Relaxed structures: Ba2Pd4SbBi3

In Ba2Pd4SbBi3, one Bi atom in 9 (4-fold site) was replaced by Si, Ge or Pb. All runs used one cell of 30 atoms, in which the atoms and the lattice relaxed.

Ba2Pd4SbBi3 (C222), relaxed in r2SCAN:
{"group": "C222", "cell": {"a": 6.919, "b": 6.937, "c": 10.865}, "sites": [["Ba", "4k", 0.25, 0.25, 0.2438], ["Bi", "2c", 0, 0.5, 0.5], ["Bi", "4k", 0.25, 0.25, 0.8755], ["Pd", "2a", 0, 0, 0], ["Pd", "2b", 0, 0.5, 0], ["Pd", "4k", 0.25, 0.25, 0.6179], ["Sb", "2d", 0, 0, 0.5]]}

Ba2Pd4SbBi3 (C222), relaxed in HSE06:
{"group": "C222", "cell": {"a": 6.883, "b": 6.903, "c": 10.889}, "sites": [["Ba", "4k", 0.25, 0.25, 0.2441], ["Bi", "2c", 0, 0.5, 0.5], ["Bi", "4k", 0.25, 0.25, 0.8768], ["Pd", "2a", 0, 0, 0], ["Pd", "2b", 0, 0.5, 0], ["Pd", "4k", 0.25, 0.25, 0.6194], ["Sb", "2d", 0, 0, 0.5]]}

Si substituting for Bi (4-fold site) in Ba2Pd4SbBi3 (C222), 1 in 9, relaxed in r2SCAN:
{"group": "C222", "cell": {"a": 6.872, "b": 20.698, "c": 10.779}, "sites": [["Ba", "4k", 0.25, 0.25, 0.7533], ["Ba", "8l", 0.2471, 0.4169, 0.2466], ["Bi", "4h", 0, 0.1616, 0.5], ["Bi", "4k", 0.25, 0.25, 0.1226], ["Bi", "8l", 0.2497, 0.0823, 0.8708], ["Pd", "2a", 0, 0, 0], ["Pd", "2b", 0, 0.5, 0], ["Pd", "4g", 0, 0.165, 0], ["Pd", "4g", 0, 0.3358, 0], ["Pd", "4k", 0.25, 0.25, 0.3829], ["Pd", "8l", 0.2193, 0.4271, 0.6046], ["Sb", "2d", 0, 0, 0.5], ["Sb", "4h", 0, 0.3329, 0.5], ["Si", "2c", 0, 0.5, 0.5]]}

Si substituting for Bi (4-fold site) in Ba2Pd4SbBi3 (C222), 1 in 9, relaxed in PBEsol:
{"group": "C222", "cell": {"a": 6.789, "b": 20.441, "c": 10.665}, "sites": [["Ba", "4k", 0.25, 0.25, 0.7541], ["Ba", "8l", 0.2468, 0.4168, 0.2473], ["Bi", "4h", 0, 0.1622, 0.5], ["Bi", "4k", 0.25, 0.25, 0.1215], ["Bi", "8l", 0.2492, 0.082, 0.8689], ["Pd", "2a", 0, 0, 0], ["Pd", "2b", 0, 0.5, 0], ["Pd", "4g", 0, 0.1639, 0], ["Pd", "4g", 0, 0.3369, 0], ["Pd", "4k", 0.25, 0.25, 0.3802], ["Pd", "8l", 0.221, 0.4263, 0.6066], ["Sb", "2d", 0, 0, 0.5], ["Sb", "4h", 0, 0.3326, 0.5], ["Si", "2c", 0, 0.5, 0.5]]}

Si substituting for Bi (4-fold site) in Ba2Pd4SbBi3 (C222), 1 in 9, relaxed in HSE06:
{"group": "C222", "cell": {"a": 6.841, "b": 20.623, "c": 10.782}, "sites": [["Ba", "4k", 0.25, 0.25, 0.7528], ["Ba", "8l", 0.2479, 0.4167, 0.2468], ["Bi", "4h", 0, 0.1618, 0.5], ["Bi", "4k", 0.25, 0.25, 0.1213], ["Bi", "8l", 0.2499, 0.0823, 0.8718], ["Pd", "2a", 0, 0, 0], ["Pd", "2b", 0, 0.5, 0], ["Pd", "4g", 0, 0.1651, 0], ["Pd", "4g", 0, 0.3355, 0], ["Pd", "4k", 0.25, 0.25, 0.3812], ["Pd", "8l", 0.2197, 0.4273, 0.6049], ["Sb", "2d", 0, 0, 0.5], ["Sb", "4h", 0, 0.3331, 0.5], ["Si", "2c", 0, 0.5, 0.5]]}

Ge substituting for Bi (4-fold site) in Ba2Pd4SbBi3 (C222), 1 in 9, relaxed in r2SCAN:
{"group": "C222", "cell": {"a": 6.877, "b": 20.699, "c": 10.798}, "sites": [["Ba", "4k", 0.25, 0.25, 0.7537], ["Ba", "8l", 0.2467, 0.4173, 0.2471], ["Bi", "4h", 0, 0.1629, 0.5], ["Bi", "4k", 0.25, 0.25, 0.1235], ["Bi", "8l", 0.2492, 0.0827, 0.8721], ["Ge", "2c", 0, 0.5, 0.5], ["Pd", "2a", 0, 0, 0], ["Pd", "2b", 0, 0.5, 0], ["Pd", "4g", 0, 0.1656, 0], ["Pd", "4g", 0, 0.335, 0], ["Pd", "4k", 0.25, 0.25, 0.383], ["Pd", "8l", 0.2293, 0.4239, 0.6092], ["Sb", "2d", 0, 0, 0.5], ["Sb", "4h", 0, 0.3334, 0.5]]}

Ge substituting for Bi (4-fold site) in Ba2Pd4SbBi3 (C222), 1 in 9, relaxed in PBEsol:
{"group": "C222", "cell": {"a": 6.797, "b": 20.437, "c": 10.696}, "sites": [["Ba", "4k", 0.25, 0.25, 0.754], ["Ba", "8l", 0.2465, 0.4172, 0.2475], ["Bi", "4h", 0, 0.1632, 0.5], ["Bi", "4k", 0.25, 0.25, 0.1233], ["Bi", "8l", 0.249, 0.0826, 0.871], ["Ge", "2c", 0, 0.5, 0.5], ["Pd", "2a", 0, 0, 0], ["Pd", "2b", 0, 0.5, 0], ["Pd", "4g", 0, 0.1651, 0], ["Pd", "4g", 0, 0.3355, 0], ["Pd", "4k", 0.25, 0.25, 0.3809], ["Pd", "8l", 0.2303, 0.4234, 0.611], ["Sb", "2d", 0, 0, 0.5], ["Sb", "4h", 0, 0.3333, 0.5]]}

Ge substituting for Bi (4-fold site) in Ba2Pd4SbBi3 (C222), 1 in 9, relaxed in HSE06:
{"group": "C222", "cell": {"a": 6.844, "b": 20.619, "c": 10.816}, "sites": [["Ba", "4k", 0.25, 0.25, 0.7531], ["Ba", "8l", 0.2474, 0.4172, 0.2472], ["Bi", "4h", 0, 0.1629, 0.5], ["Bi", "4k", 0.25, 0.25, 0.1227], ["Bi", "8l", 0.2494, 0.0828, 0.8735], ["Ge", "2c", 0, 0.5, 0.5], ["Pd", "2a", 0, 0, 0], ["Pd", "2b", 0, 0.5, 0], ["Pd", "4g", 0, 0.1659, 0], ["Pd", "4g", 0, 0.3346, 0], ["Pd", "4k", 0.25, 0.25, 0.3817], ["Pd", "8l", 0.2298, 0.4239, 0.6104], ["Sb", "2d", 0, 0, 0.5], ["Sb", "4h", 0, 0.3336, 0.5]]}

Pb substituting for Bi (4-fold site) in Ba2Pd4SbBi3 (C222), 1 in 9, relaxed in r2SCAN:
{"group": "C222", "cell": {"a": 6.903, "b": 20.767, "c": 10.895}, "sites": [["Ba", "4k", 0.25, 0.25, 0.755], ["Ba", "8l", 0.2493, 0.0834, 0.2433], ["Bi", "4h", 0, 0.1659, 0.5], ["Bi", "4k", 0.25, 0.25, 0.1256], ["Bi", "8l", 0.2496, 0.4164, 0.8762], ["Pb", "2c", 0, 0.5, 0.5], ["Pd", "2a", 0, 0, 0], ["Pd", "2b", 0, 0.5, 0], ["Pd", "4g", 0, 0.1675, 0], ["Pd", "4g", 0, 0.3327, 0], ["Pd", "4k", 0.25, 0.25, 0.3835], ["Pd", "8l", 0.2498, 0.4172, 0.6199], ["Sb", "2d", 0, 0, 0.5], ["Sb", "4h", 0, 0.3342, 0.5]]}

Pb substituting for Bi (4-fold site) in Ba2Pd4SbBi3 (C222), 1 in 9, relaxed in PBEsol:
{"group": "C222", "cell": {"a": 6.817, "b": 20.511, "c": 10.797}, "sites": [["Ba", "4k", 0.25, 0.25, 0.7549], ["Ba", "8l", 0.2494, 0.0833, 0.2435], ["Bi", "4h", 0, 0.1661, 0.5], ["Bi", "4k", 0.25, 0.25, 0.1263], ["Bi", "8l", 0.2497, 0.4164, 0.8756], ["Pb", "2c", 0, 0.5, 0.5], ["Pd", "2a", 0, 0, 0], ["Pd", "2b", 0, 0.5, 0], ["Pd", "4g", 0, 0.1675, 0], ["Pd", "4g", 0, 0.3327, 0], ["Pd", "4k", 0.25, 0.25, 0.3815], ["Pd", "8l", 0.25, 0.0829, 0.6213], ["Sb", "2d", 0, 0, 0.5], ["Sb", "4h", 0, 0.3341, 0.5]]}

Pb substituting for Bi (4-fold site) in Ba2Pd4SbBi3 (C222), 1 in 9, relaxed in HSE06:
{"group": "C222", "cell": {"a": 6.87, "b": 20.688, "c": 10.909}, "sites": [["Ba", "4k", 0.25, 0.25, 0.7547], ["Ba", "8l", 0.2488, 0.0835, 0.2435], ["Bi", "4h", 0, 0.1659, 0.5], ["Bi", "4k", 0.25, 0.25, 0.1244], ["Bi", "8l", 0.2493, 0.4164, 0.8774], ["Pb", "2c", 0, 0.5, 0.5], ["Pd", "2a", 0, 0, 0], ["Pd", "2b", 0, 0.5, 0], ["Pd", "4g", 0, 0.1674, 0], ["Pd", "4g", 0, 0.3327, 0], ["Pd", "4k", 0.25, 0.25, 0.3822], ["Pd", "8l", 0.2498, 0.417, 0.6214], ["Sb", "2d", 0, 0, 0.5], ["Sb", "4h", 0, 0.3339, 0.5]]}
